Relaxed structures from a DFT study of H on Se's site in ZnSe (F-43m)

They can include metastable forms and reference structures, such as a clean host or a free molecule. Learned potentials proposed many of the starting structures, and made any amorphous part.

A periodic cell (HSe26Zn27, charge -1), relaxed in r2SCAN:
54
Lattice="-8.4998 0 8.4998 0 8.4998 8.4998 -8.4998 8.4998 0" pbc="T T T"
Zn -5.684 2.86 2.834
Zn -2.87 5.691 2.82
Zn -8.463 5.805 2.781
Zn -0.257 3.06 3.012
Se -6.988 7.197 4.183
Se -4.261 4.258 4.261
Se -9.963 9.922 4.278
Zn -11.289 5.714 5.614
Zn -14.137 8.497 5.647
Zn -8.443 8.525 5.638
Zn -8.47 2.941 5.677
Zn -5.722 5.669 5.704
Zn -2.801 8.466 5.687
Zn -2.949 2.827 5.774
Se -9.879 7.113 7.058
Se -4.234 7.07 7.091
Se -7.065 9.945 7.081
Se -9.931 12.751 7.08
Se -7.001 4.17 7.165
Se -12.875 9.906 7.181
Zn -8.314 0.36 8.447
Zn -8.418 5.669 8.412
Zn -11.334 8.534 8.46
Zn -5.654 8.504 8.484
Zn -8.506 11.362 8.501
Zn -11.328 14.183 8.588
Zn -14.972 10.347 8.83
Se -9.942 4.284 9.848
Se -12.795 12.687 9.822
Se -9.808 15.728 9.813
Se -12.75 7.104 9.899
Se -7.079 7.096 9.909
Se -9.918 9.936 9.909
Se -4.255 9.947 9.896
Se -7.073 12.784 9.9
H -14.472 9.966 10.48
Zn -5.574 5.652 11.222
Zn -8.497 8.535 11.321
Zn -2.808 8.504 11.254
Zn -13.999 8.69 11.324
Zn -11.337 11.462 11.291
Se -9.9 7.058 12.725
Se -7.084 9.931 12.749
Se -15.536 12.724 12.695
Se -9.848 12.835 12.693
Se -12.728 15.596 12.693
Se -12.594 9.975 12.831
Zn -16.985 14.137 14.142
Zn -14.116 11.331 14.16
Se -9.954 9.971 15.493
Se -15.613 15.579 15.518
Se -12.744 12.819 15.55
Zn -11.359 11.338 16.927
Zn -14.191 14.227 16.957

A periodic cell (HSe26Zn27, charge -1), relaxed in r2SCAN:
54
Lattice="-8.4998 0 8.4998 0 8.4998 8.4998 -8.4998 8.4998 0" pbc="T T T"
Zn -8.504 5.776 2.8
Zn -2.8 5.625 2.869
Se -6.992 7.167 4.168
Se -9.942 9.946 4.192
Se -4.281 4.245 4.268
Zn -8.493 8.543 5.575
Zn -2.882 2.826 5.701
Zn -8.508 2.899 5.701
Zn -5.717 5.66 5.704
Zn -2.778 8.479 5.746
Se -9.887 7.1 7.019
Se -4.266 7.075 7.107
Se -12.83 9.887 7.149
Se -7.111 9.929 7.063
Se -9.934 12.747 7.093
Se -7.037 4.159 7.198
Zn -8.507 5.659 8.458
Zn -11.336 8.471 8.47
Zn -5.702 8.524 8.498
Zn -8.516 11.346 8.509
Zn -11.35 14.178 8.542
Zn -8.457 0.695 8.93
Zn -14.394 10.908 8.908
Se -9.958 4.255 9.862
Se -12.692 7.001 9.909
Se -7.115 7.091 9.909
Se -9.943 9.913 9.905
Se -4.286 9.933 9.911
Se -12.809 12.686 9.918
Se -7.103 12.783 9.915
Se -9.91 15.683 9.889
H -14.239 9.792 10.226
Zn -8.478 2.49 10.804
Zn -5.727 5.611 11.328
Zn -8.523 8.518 11.333
Zn -2.88 8.488 11.348
Zn -13.907 8.59 11.297
Zn -5.707 11.347 11.331
Zn -11.32 11.386 11.347
Se -15.695 12.603 12.588
Se -9.885 12.817 12.744
Se -12.838 15.575 12.739
Se -9.9 7.059 12.777
Se -7.114 9.924 12.758
Se -12.623 9.944 12.855
Zn -14.223 11.363 14.086
Zn -11.36 14.209 14.134
Zn -16.946 14.155 14.177
Zn -14.236 16.971 14.211
Se -12.829 12.799 15.516
Se -9.95 9.986 15.595
Se -15.697 15.701 15.69
Zn -11.424 11.398 16.943
Zn -14.233 14.236 16.949

A periodic cell (HSe26Zn27, charge +1), relaxed in HSE06:
54
Lattice="-8.4998 0 8.4998 0 8.4998 8.4998 -8.4998 8.4998 0" pbc="T T T"
Zn -2.849 2.854 0.025
Zn -2.8 0.065 2.853
Zn -5.648 2.815 2.85
Zn -2.783 5.617 2.852
Zn -5.338 8.162 3.163
Se -9.79 9.992 4.139
Se -4.232 4.223 4.266
Se -7.098 7.04 4.288
Zn -8.47 2.858 5.647
Zn -8.507 8.567 5.649
Zn -8.497 14.111 5.634
Zn -5.644 0.067 5.7
Zn -5.645 5.617 5.716
Zn -11.328 5.711 5.669
Zn -11.326 11.292 5.678
Zn -5.678 11.353 5.698
Se -7.112 4.252 7.119
Se -4.232 7.073 7.09
Se -9.935 7.157 7.065
Se -7.064 9.909 7.09
Se -9.911 12.72 7.088
Se -12.863 9.995 7.211
Zn -0.307 8.165 8.19
Zn -8.524 5.741 8.468
Zn -5.66 8.495 8.511
Zn -11.352 8.569 8.49
Zn -8.496 11.312 8.502
Zn -11.363 14.112 8.501
Zn -5.674 14.118 8.526
Zn -5.901 2.873 8.739
Se -9.878 4.252 9.882
Se -12.712 7.04 9.9
Se -7.075 7.084 9.924
Se -9.909 9.91 9.933
Se -4.238 9.911 9.916
H -15.59 10.713 9.928
Se -7.071 12.708 9.926
Se -12.776 12.743 9.959
Se -9.931 15.538 9.95
Zn -8.278 2.88 11.116
Zn -8.487 8.497 11.336
Zn -11.302 11.354 11.319
Zn -8.471 14.118 11.325
Zn -14.126 14.237 11.369
Se -15.536 12.744 12.722
Se -9.906 7.072 12.763
Se -12.732 9.945 12.766
Se -7.082 9.911 12.759
Se -9.918 12.761 12.766
Se -12.72 15.657 12.779
Zn -11.32 8.502 14.175
Se -9.911 9.947 15.584
Se -12.73 12.762 15.581
Se -15.549 15.537 15.565

A periodic cell (HSe26Zn27, net moment 1 μB), relaxed in HSE06:
54
Lattice="-8.4998 0 8.4998 0 8.4998 8.4998 -8.4998 8.4998 0" pbc="T T T"
Zn -2.818 2.849 0.037
Zn -5.608 5.638 0.058
Zn -5.646 2.832 2.85
Zn -2.819 5.652 2.845
Zn -8.449 5.631 2.891
Zn -11.289 8.56 2.865
Se -9.774 9.975 4.152
Se -4.221 4.218 4.275
Se -7.068 7.056 4.282
Zn -8.481 8.513 5.642
Zn -8.492 14.112 5.633
Zn -8.467 2.848 5.673
Zn -11.306 5.698 5.699
Zn -5.644 5.656 5.677
Zn -14.137 8.563 5.711
Zn -11.316 11.28 5.675
Se -7.09 4.269 7.098
Se -9.918 7.145 7.095
Se -4.223 7.069 7.096
Se -7.065 9.91 7.092
Se -9.909 12.721 7.089
Se -12.845 9.985 7.222
Zn -0.237 8.175 8.257
Zn -8.516 5.708 8.489
Zn -11.372 8.517 8.53
Zn -5.655 8.498 8.502
Zn -8.488 11.317 8.51
Zn -11.354 14.12 8.505
Zn -5.873 2.907 8.729
H -15.652 10.858 9.811
Se -9.879 4.249 9.92
Se -7.07 7.09 9.928
Se -9.91 9.912 9.933
Se -4.234 9.908 9.925
Se -7.07 12.724 9.93
Se -12.737 7.072 9.952
Se -12.741 12.742 9.979
Se -9.92 15.521 9.975
Zn -16.725 11.367 11.117
Zn -14.335 8.578 11.208
Zn -8.496 8.5 11.34
Zn -11.323 11.312 11.38
Zn -14.121 14.229 11.372
Se -12.768 9.886 12.731
Se -15.508 12.737 12.75
Se -9.901 7.067 12.769
Se -7.072 9.91 12.761
Se -9.919 12.742 12.787
Se -12.71 15.639 12.793
Zn -11.35 8.505 14.144
Zn -14.115 11.313 14.182
Se -9.899 9.919 15.598
Se -12.713 12.742 15.59
Se -15.524 15.514 15.571

A periodic cell (HSe26Zn27, charge -1), relaxed in HSE06:
54
Lattice="-8.4998 0 8.4998 0 8.4998 8.4998 -8.4998 8.4998 0" pbc="T T T"
Zn -8.258 8.359 0.238
Zn -5.849 8.324 2.648
Zn -5.659 2.856 2.838
Zn -11.267 8.603 2.889
Se -9.779 10.087 4.104
Se -4.236 4.257 4.263
Se -7.132 7.052 4.286
Zn -8.559 8.601 5.591
Zn -8.506 2.833 5.748
Zn -11.338 5.691 5.659
Zn -5.653 5.687 5.677
Zn -14.114 8.6 5.733
Zn -11.331 11.277 5.668
Se -9.96 7.184 7.039
Se -7.101 4.319 7.09
Se -4.24 7.122 7.085
Se -7.084 9.941 7.058
Se -9.922 12.761 7.075
Se -12.895 10.085 7.222
Zn -8.556 5.761 8.445
Zn -11.406 8.601 8.442
Zn -11.251 2.83 8.492
Zn -2.832 5.69 8.499
Zn -5.67 8.548 8.502
Zn -8.502 11.354 8.493
Zn -6.211 2.972 9.009
Se -9.904 4.311 9.897
Se -12.71 7.05 9.866
Se -7.085 7.119 9.911
Se -9.937 9.942 9.913
Se -4.226 9.944 9.916
Se -12.77 12.806 9.921
Se -7.082 12.761 9.917
H -15.547 8.663 9.95
Se -9.931 15.57 9.972
Zn -7.962 2.977 10.759
Zn -11.318 5.681 11.345
Zn -8.493 8.547 11.327
Zn -11.415 11.334 11.327
Zn -5.623 5.754 11.373
Zn -8.539 14.126 11.377
Se -12.861 9.823 12.633
Se -15.572 12.803 12.721
Se -9.913 7.121 12.755
Se -7.081 9.945 12.771
Se -9.954 12.69 12.782
Se -12.717 15.681 12.783
Zn -14.167 11.333 14.08
Zn -8.498 5.685 14.158
Zn -11.324 8.566 14.171
Se -12.713 12.689 15.542
Se -15.527 15.563 15.566
Se -9.787 9.82 15.709
Zn -14.119 14.122 16.959

A periodic cell (HSe26Zn27, net moment 1 μB), relaxed in HSE06:
54
Lattice="-8.4998 0 8.4998 0 8.4998 8.4998 -8.4998 8.4998 0" pbc="T T T"
Zn -5.677 2.837 2.846
Zn -2.873 5.688 2.841
Zn -8.459 5.752 2.827
Zn -0.244 3.075 3.138
Se -7.003 7.15 4.21
Se -4.255 4.237 4.273
Se -9.944 9.877 4.314
Zn -8.495 2.875 5.665
Zn -11.296 5.665 5.651
Zn -5.695 5.658 5.691
Zn -8.431 8.471 5.677
Zn -2.833 8.467 5.689
Zn -11.399 11.329 5.747
Zn -5.624 11.31 5.715
Zn -8.509 14.187 5.72
Se -9.871 7.053 7.085
Se -4.25 7.054 7.113
Se -12.782 9.849 7.134
Se -7.072 9.915 7.113
Se -9.926 12.738 7.116
Se -7.033 4.153 7.154
Zn -8.359 0.194 8.413
Zn -8.442 5.637 8.487
Zn -14.146 5.679 8.519
Zn -11.295 8.464 8.506
Zn -5.662 8.488 8.515
Zn -8.497 11.335 8.532
Zn -2.845 11.312 8.489
Zn -11.34 14.16 8.555
Zn -14.394 10.949 8.667
H -15.768 9.869 9.033
Se -9.919 4.239 9.913
Se -12.759 7.111 9.931
Se -7.08 7.066 9.935
Se -9.915 9.906 9.933
Se -4.252 9.914 9.927
Se -12.836 12.621 9.87
Se -7.073 12.758 9.926
Se -9.814 15.675 9.851
Zn -14.153 8.763 11.222
Zn -8.499 8.501 11.348
Zn -2.807 8.488 11.283
Zn -11.335 11.364 11.341
Zn -14.132 14.132 11.288
Se -9.874 12.783 12.709
Se -12.714 15.551 12.706
Se -9.913 7.056 12.76
Se -12.688 9.94 12.806
Se -7.079 9.904 12.764
Se -15.538 12.76 12.806
Zn -14.137 16.965 14.127
Se -9.934 9.937 15.545
Se -12.726 12.771 15.595
Se -15.552 15.583 15.586

A periodic cell (HSe26Zn27, charge -3), relaxed in HSE06:
54
Lattice="-8.4998 0 8.4998 0 8.4998 8.4998 -8.4998 8.4998 0" pbc="T T T"
H -7.029 8.287 1.385
Zn -5.653 2.889 2.825
Zn -8.543 5.774 2.819
Zn -11.228 8.549 2.825
Zn -6.227 8.921 2.755
Se -4.207 4.277 4.242
Se -9.822 10.01 4.188
Se -7.118 7.085 4.311
Zn -8.537 2.892 5.674
Zn -11.32 5.693 5.666
Zn -5.653 5.702 5.662
Zn -14.094 8.542 5.683
Zn -8.553 8.531 5.655
Zn -11.345 11.274 5.678
Se -7.101 4.308 7.055
Se -9.95 7.129 7.118
Se -4.23 7.111 7.087
Se -7.083 9.961 7.078
Se -9.949 12.778 7.091
Se -12.847 10.009 7.17
Zn -11.177 2.872 8.52
Zn -8.537 5.667 8.502
Zn -14.094 5.77 8.516
Zn -11.432 8.536 8.504
Zn -5.653 8.547 8.493
Zn -8.505 11.387 8.506
Zn -16.516 8.81 8.573
Zn -11.382 14.176 8.605
Zn -6.684 2.445 8.74
Se -12.902 12.687 9.824
Se -9.878 15.671 9.836
Se -7.076 7.118 9.916
Se -9.942 9.959 9.918
Se -4.213 9.96 9.91
Se -7.076 12.812 9.914
Se -9.741 4.169 10.008
Se -12.763 7.155 9.999
Zn -11.273 5.666 11.215
Zn -16.169 10.997 11.167
Zn -8.505 8.548 11.332
Zn -11.468 11.39 11.303
Zn -14.1 14.181 11.322
Se -9.93 7.106 12.735
Se -12.81 9.893 12.723
Se -9.953 12.765 12.698
Se -12.689 15.637 12.721
Se -7.068 9.954 12.751
Se -15.533 12.832 12.788
Zn -11.341 8.593 14.148
Zn -8.514 5.703 14.163
Zn -14.107 11.392 14.156
Se -15.524 15.565 15.508
Se -9.855 9.877 15.579
Se -12.685 12.76 15.633

A periodic cell (HSe26Zn27, charge -2, net moment 1 μB), relaxed in HSE06:
54
Lattice="-8.4998 0 8.4998 0 8.4998 8.4998 -8.4998 8.4998 0" pbc="T T T"
Zn -5.659 2.854 2.837
Zn -8.532 5.685 2.861
Zn -11.255 8.563 2.867
Se -9.78 10.051 4.114
Se -4.229 4.245 4.268
Se -7.092 7.077 4.267
Zn -8.538 8.561 5.587
Zn -8.499 2.856 5.74
Zn -11.332 5.689 5.666
Zn -5.67 5.683 5.678
Zn -14.134 8.56 5.741
Zn -11.332 11.254 5.666
Se -7.066 4.279 7.113
Se -4.238 7.115 7.075
Se -9.941 7.158 7.063
Se -7.084 9.935 7.058
Se -9.932 12.747 7.066
Se -12.888 10.048 7.221
Zn -11.252 2.855 8.5
Zn -14.131 5.682 8.47
Zn -8.541 5.704 8.461
Zn -2.841 5.686 8.508
Zn -5.663 8.533 8.495
Zn -11.413 8.561 8.469
Zn -8.504 11.354 8.492
Zn -16.768 8.604 8.712
Zn -14.711 11.299 9.019
Se -9.873 4.266 9.939
Se -12.735 7.08 9.914
Se -7.081 7.101 9.914
H -15.572 8.681 9.926
Se -9.937 9.937 9.916
Se -4.223 9.936 9.916
Se -12.784 12.775 9.894
Se -7.082 12.765 9.917
Se -9.922 15.591 9.922
Zn -16.426 11.303 10.772
Zn -14.38 8.584 11.133
Zn -11.315 5.678 11.324
Zn -8.501 8.531 11.334
Zn -11.408 11.358 11.329
Zn -14.125 14.206 11.369
Se -12.825 9.871 12.671
Se -15.595 12.775 12.714
Se -9.922 7.113 12.758
Se -7.08 9.938 12.772
Se -9.933 12.72 12.767
Se -12.724 15.657 12.774
Zn -14.165 11.357 14.092
Zn -8.49 5.682 14.152
Zn -11.332 8.615 14.164
Se -12.726 12.719 15.566
Se -15.569 15.578 15.571
Se -9.833 9.866 15.662

A periodic cell (HSe26Zn27, charge +1), relaxed in DD-RSH-CAM:
54
Lattice="-8.4998 0 8.4998 0 8.4998 8.4998 -8.4998 8.4998 0" pbc="T T T"
Zn -2.849 2.855 0.026
Zn -2.782 5.617 2.848
Zn -2.798 0.068 2.856
Zn -5.646 2.813 2.851
Zn -5.355 8.177 3.146
Se -9.787 10 4.135
Se -4.23 4.224 4.268
Se -7.104 7.043 4.287
Zn -8.469 2.859 5.647
Zn -8.509 8.569 5.647
Zn -8.492 14.11 5.634
Zn -5.642 0.07 5.702
Zn -5.648 5.616 5.716
Zn -11.328 5.711 5.669
Zn -11.325 11.285 5.679
Zn -5.679 11.354 5.699
Se -7.111 4.248 7.123
Se -4.229 7.075 7.086
Se -9.937 7.162 7.063
Se -7.063 9.908 7.09
Se -9.912 12.722 7.086
Se -12.867 10.003 7.214
Zn -0.291 8.179 8.207
Zn -8.527 5.742 8.466
Zn -5.659 8.492 8.511
Zn -11.354 8.571 8.488
Zn -8.497 11.311 8.501
Zn -11.363 14.111 8.505
Zn -5.673 14.116 8.526
Zn -5.905 2.858 8.742
Se -9.873 4.248 9.883
Se -12.714 7.044 9.895
Se -7.075 7.082 9.923
Se -9.909 9.909 9.934
Se -4.238 9.91 9.915
H -15.594 10.661 9.931
Se -7.071 12.707 9.926
Se -12.782 12.74 9.957
Se -9.929 15.542 9.956
Zn -8.273 2.864 11.111
Zn -8.488 8.494 11.337
Zn -11.302 11.356 11.318
Zn -8.472 14.116 11.326
Zn -14.124 14.237 11.371
Se -15.537 12.74 12.716
Se -9.91 7.074 12.767
Se -7.082 9.91 12.759
Se -12.739 9.952 12.76
Se -9.92 12.763 12.768
Se -12.718 15.662 12.78
Zn -11.32 8.515 14.175
Se -9.904 9.955 15.591
Se -12.729 12.763 15.579
Se -15.543 15.541 15.566

A periodic cell (HSe26Zn27, net moment 1 μB), relaxed in DD-RSH-CAM:
54
Lattice="-8.4998 0 8.4998 0 8.4998 8.4998 -8.4998 8.4998 0" pbc="T T T"
Zn -5.609 5.64 0.055
Zn -5.648 2.824 2.849
Zn -8.45 5.634 2.892
Zn -2.816 5.656 2.854
Zn -11.281 8.562 2.862
Se -9.771 9.987 4.157
Se -4.221 4.216 4.272
Se -7.055 7.061 4.275
Zn -8.475 8.513 5.638
Zn -8.486 14.109 5.635
Zn -8.466 2.848 5.683
Zn -11.309 5.69 5.695
Zn -5.632 5.657 5.679
Zn -14.14 8.562 5.716
Zn -11.314 11.276 5.679
Se -7.086 4.277 7.103
Se -4.221 7.077 7.104
Se -9.929 7.153 7.086
Se -7.058 9.914 7.084
Se -9.901 12.718 7.092
Se -12.844 9.991 7.223
Zn -0.157 8.237 8.34
Zn -11.307 2.847 8.536
Zn -8.524 5.712 8.482
Zn -11.376 8.518 8.537
Zn -5.66 8.495 8.507
Zn -8.483 11.311 8.514
Zn -11.352 14.115 8.509
Zn -5.881 2.88 8.721
H -15.679 10.855 9.782
Se -9.877 4.258 9.925
Se -7.066 7.074 9.931
Se -9.914 9.916 9.941
Se -4.231 9.909 9.921
Se -7.069 12.728 9.932
Se -12.744 7.076 9.96
Se -12.758 12.736 9.971
Se -9.919 15.525 9.977
Zn -14.389 8.58 11.149
Zn -16.738 11.339 11.106
Zn -8.49 8.495 11.336
Zn -11.338 11.307 11.383
Zn -14.115 14.228 11.383
Se -12.799 9.858 12.702
Se -15.521 12.725 12.733
Se -9.893 7.075 12.772
Se -7.078 9.91 12.765
Se -9.918 12.734 12.783
Se -12.702 15.654 12.797
Zn -11.351 8.511 14.144
Zn -14.111 11.31 14.167
Se -9.884 9.912 15.611
Se -12.714 12.736 15.593
Se -15.524 15.522 15.575

A periodic cell (HSe26Zn27, charge -1), relaxed in DD-RSH-CAM:
54
Lattice="-8.4998 0 8.4998 0 8.4998 8.4998 -8.4998 8.4998 0" pbc="T T T"
Zn -8.263 8.383 0.233
Zn -5.856 8.34 2.64
Zn -5.66 2.861 2.837
Zn -11.262 8.605 2.88
Se -9.763 10.096 4.092
Se -4.234 4.259 4.264
Se -7.131 7.053 4.287
Zn -8.548 8.606 5.588
Zn -8.491 2.837 5.748
Zn -11.336 5.692 5.662
Zn -5.647 5.686 5.684
Zn -14.122 8.602 5.737
Zn -11.329 11.275 5.668
Se -9.963 7.195 7.036
Se -7.093 4.319 7.095
Se -4.235 7.137 7.079
Se -7.083 9.944 7.064
Se -9.923 12.764 7.073
Se -12.907 10.094 7.236
Zn -8.556 5.761 8.442
Zn -11.249 2.835 8.506
Zn -2.839 5.691 8.493
Zn -5.673 8.541 8.503
Zn -11.408 8.605 8.452
Zn -8.502 11.36 8.494
Zn -6.184 2.899 8.989
Se -9.899 4.314 9.905
Se -12.709 7.051 9.867
Se -7.084 7.113 9.912
H -15.552 8.629 9.944
Se -9.931 9.944 9.914
Se -4.233 9.945 9.915
Se -12.772 12.809 9.915
Se -7.081 12.77 9.917
Se -9.933 15.57 9.969
Zn -7.988 2.903 10.793
Zn -8.492 8.54 11.325
Zn -11.418 11.337 11.315
Zn -11.311 5.682 11.35
Zn -8.545 14.122 11.382
Zn -14.117 14.255 11.377
Se -12.875 9.828 12.619
Se -15.579 12.808 12.72
Se -9.918 7.135 12.76
Se -7.082 9.946 12.765
Se -9.958 12.682 12.787
Se -12.71 15.689 12.788
Zn -14.181 11.336 14.077
Zn -8.503 5.687 14.153
Zn -11.326 8.587 14.169
Se -12.71 12.681 15.538
Se -15.53 15.565 15.564
Se -9.779 9.827 15.718
Zn -14.114 14.12 16.953

A periodic cell (HSe26Zn27, charge -2, net moment 1 μB), relaxed in DD-RSH-CAM:
54
Lattice="-8.4998 0 8.4998 0 8.4998 8.4998 -8.4998 8.4998 0" pbc="T T T"
Zn -5.661 2.858 2.836
Zn -8.525 5.693 2.855
Zn -11.255 8.562 2.852
Se -9.772 10.048 4.106
Se -4.232 4.254 4.264
Se -7.079 7.084 4.259
Zn -8.522 8.559 5.589
Zn -8.496 2.859 5.737
Zn -11.332 5.689 5.667
Zn -5.672 5.682 5.682
Zn -14.147 8.558 5.741
Zn -11.331 11.259 5.665
Se -7.064 4.275 7.121
Se -4.231 7.119 7.066
Se -9.943 7.166 7.06
Se -7.08 9.94 7.065
Se -9.929 12.755 7.069
Se -12.893 10.045 7.226
Zn -11.254 2.857 8.504
Zn -14.137 5.691 8.476
Zn -8.539 5.706 8.463
Zn -2.846 5.686 8.51
Zn -5.66 8.525 8.491
Zn -11.411 8.558 8.484
Zn -8.502 11.357 8.494
Zn -16.77 8.627 8.706
Zn -14.694 11.236 9
Se -9.864 4.262 9.942
Se -12.745 7.088 9.928
Se -7.081 7.108 9.915
H -15.574 8.625 9.924
Se -9.931 9.941 9.919
Se -4.233 9.94 9.913
Se -12.793 12.77 9.89
Se -7.082 12.771 9.916
Se -9.914 15.598 9.908
Zn -16.448 11.238 10.799
Zn -14.379 8.613 11.136
Zn -11.31 5.677 11.321
Zn -8.504 8.525 11.337
Zn -11.406 11.361 11.326
Zn -14.126 14.208 11.367
Se -12.822 9.876 12.675
Se -15.597 12.773 12.707
Se -9.93 7.117 12.764
Se -7.083 9.94 12.765
Se -9.93 12.73 12.762
Se -12.72 15.666 12.774
Zn -8.489 5.681 14.148
Zn -14.168 11.36 14.094
Zn -11.331 8.618 14.165
Se -12.73 12.727 15.571
Se -15.583 15.585 15.577
Se -9.835 9.872 15.658

A periodic cell (HSe26Zn27, charge -3), relaxed in DD-RSH-CAM:
54
Lattice="-8.4998 0 8.4998 0 8.4998 8.4998 -8.4998 8.4998 0" pbc="T T T"
H -7.028 8.227 1.384
Zn -6.208 8.906 2.738
Zn -5.655 2.89 2.826
Zn -8.536 5.784 2.811
Zn -11.226 8.556 2.818
Se -4.204 4.279 4.24
Se -9.822 10.021 4.185
Se -7.11 7.09 4.311
Zn -8.538 2.893 5.675
Zn -11.32 5.69 5.666
Zn -5.647 5.702 5.661
Zn -14.098 8.545 5.686
Zn -8.55 8.534 5.653
Zn -11.348 11.274 5.682
Se -7.096 4.311 7.054
Se -9.956 7.135 7.121
Se -4.227 7.113 7.085
Se -7.082 9.965 7.074
Se -9.952 12.78 7.092
Se -12.857 10.02 7.181
Zn -11.171 2.866 8.522
Zn -8.533 5.669 8.503
Zn -14.102 5.783 8.524
Zn -11.436 8.543 8.513
Zn -5.653 8.547 8.489
Zn -8.503 11.388 8.505
Zn -16.528 8.804 8.587
Zn -11.39 14.169 8.604
Zn -6.631 2.441 8.729
Se -12.922 12.673 9.815
Se -9.882 15.677 9.822
Se -7.076 7.125 9.916
Se -9.937 9.962 9.919
Se -4.218 9.964 9.908
Se -7.076 12.814 9.913
Se -9.724 4.158 10.015
Se -12.764 7.164 10.016
Zn -11.266 5.66 11.216
Zn -16.199 10.989 11.175
Zn -8.506 8.547 11.337
Zn -11.474 11.383 11.299
Zn -14.104 14.182 11.321
Se -9.933 7.108 12.736
Se -12.812 9.889 12.724
Se -9.953 12.77 12.686
Se -12.686 15.642 12.719
Se -7.069 9.958 12.753
Se -15.54 12.833 12.786
Zn -11.341 8.591 14.147
Zn -8.52 5.702 14.163
Zn -14.105 11.395 14.156
Se -15.534 15.569 15.507
Se -9.854 9.874 15.578
Se -12.685 12.766 15.645

A periodic cell (HSe26Zn27, net moment 1 μB), relaxed in DD-RSH-CAM:
54
Lattice="-8.4998 0 8.4998 0 8.4998 8.4998 -8.4998 8.4998 0" pbc="T T T"
Zn -5.678 2.837 2.848
Zn -2.875 5.688 2.834
Zn -8.455 5.757 2.827
Zn -0.212 3.044 3.113
Se -6.988 7.159 4.199
Se -4.253 4.239 4.273
Se -9.944 9.875 4.313
Zn -11.295 5.664 5.65
Zn -8.492 2.878 5.668
Zn -5.698 5.656 5.691
Zn -8.427 8.469 5.672
Zn -2.833 8.461 5.689
Zn -5.623 11.307 5.712
Zn -8.505 14.186 5.722
Zn -11.403 11.325 5.751
Se -4.251 7.05 7.114
Se -9.869 7.055 7.084
Se -12.79 9.853 7.143
Se -7.074 9.916 7.112
Se -9.928 12.739 7.115
Se -7.021 4.147 7.162
Zn -8.36 0.194 8.42
Zn -8.439 5.633 8.485
Zn -14.145 5.681 8.523
Zn -11.299 8.463 8.508
Zn -5.663 8.487 8.515
Zn -8.498 11.335 8.533
Zn -2.845 11.311 8.489
Zn -11.338 14.16 8.56
Zn -14.398 10.949 8.686
H -15.78 9.878 9.057
Se -9.81 15.679 9.847
Se -9.912 4.234 9.912
Se -12.774 7.127 9.943
Se -7.081 7.066 9.935
Se -9.918 9.907 9.934
Se -4.252 9.915 9.928
Se -12.836 12.621 9.861
Se -7.074 12.76 9.927
Zn -14.182 8.79 11.206
Zn -8.5 8.501 11.348
Zn -2.805 8.486 11.282
Zn -11.34 11.363 11.339
Zn -14.131 14.129 11.285
Se -9.872 12.784 12.704
Se -12.713 15.55 12.703
Se -9.912 7.053 12.757
Se -12.692 9.93 12.801
Se -7.08 9.906 12.767
Se -15.535 12.76 12.804
Zn -14.135 16.964 14.128
Se -9.934 9.936 15.544
Se -12.728 12.773 15.594
Se -15.552 15.587 15.591

A periodic cell (HSe26Zn27, net moment 1 μB), relaxed in DD-RSH-CAM:
54
Lattice="-8.4998 0 8.4998 0 8.4998 8.4998 -8.4998 8.4998 0" pbc="T T T"
Zn -0.116 0.115 0.147
Zn -5.653 2.83 2.829
Zn -11.345 8.509 2.87
Zn -5.421 8.363 2.993
Se -4.225 4.241 4.241
Se -7.07 7.097 4.229
Se -9.84 9.953 4.162
Zn -8.506 8.548 5.638
Zn -11.307 11.314 5.648
Zn -8.473 2.857 5.697
Zn -5.66 5.636 5.676
Zn -11.346 5.707 5.662
Zn -14.186 8.553 5.749
Se -9.906 7.11 7.067
Se -4.243 7.083 7.059
Se -7.064 9.92 7.065
Se -9.885 12.742 7.055
Se -7.031 4.21 7.15
Se -12.794 9.992 7.166
Zn -2.817 5.665 8.449
Zn -8.489 5.685 8.468
Zn -5.652 8.51 8.492
Zn -11.321 8.553 8.472
Zn -8.483 11.339 8.485
Zn -14.239 11.311 8.797
H -16.503 9.703 9.81
Se -9.848 4.189 9.875
Se -12.695 7.054 9.892
Se -7.068 7.088 9.907
Se -9.895 9.924 9.919
Se -4.237 9.918 9.91
Se -7.072 12.745 9.917
Se -9.969 15.545 9.948
Se -12.695 12.811 9.964
Zn -16.78 11.079 10.961
Zn -11.248 5.608 11.322
Zn -8.47 8.513 11.328
Zn -11.277 11.378 11.326
Zn -8.499 14.162 11.317
Zn -14.17 14.185 11.365
Se -15.635 12.68 12.635
Se -9.885 7.074 12.739
Se -7.075 9.929 12.764
Se -12.7 9.968 12.767
Se -9.888 12.774 12.792
Se -12.795 15.629 12.8
Zn -14.208 11.384 14.124
Zn -11.294 8.496 14.162
Zn -16.942 14.17 14.15
Se -9.936 9.937 15.572
Se -12.787 12.785 15.563
Se -15.652 15.677 15.672
Zn -11.362 11.371 16.964
Zn -14.21 14.204 16.982
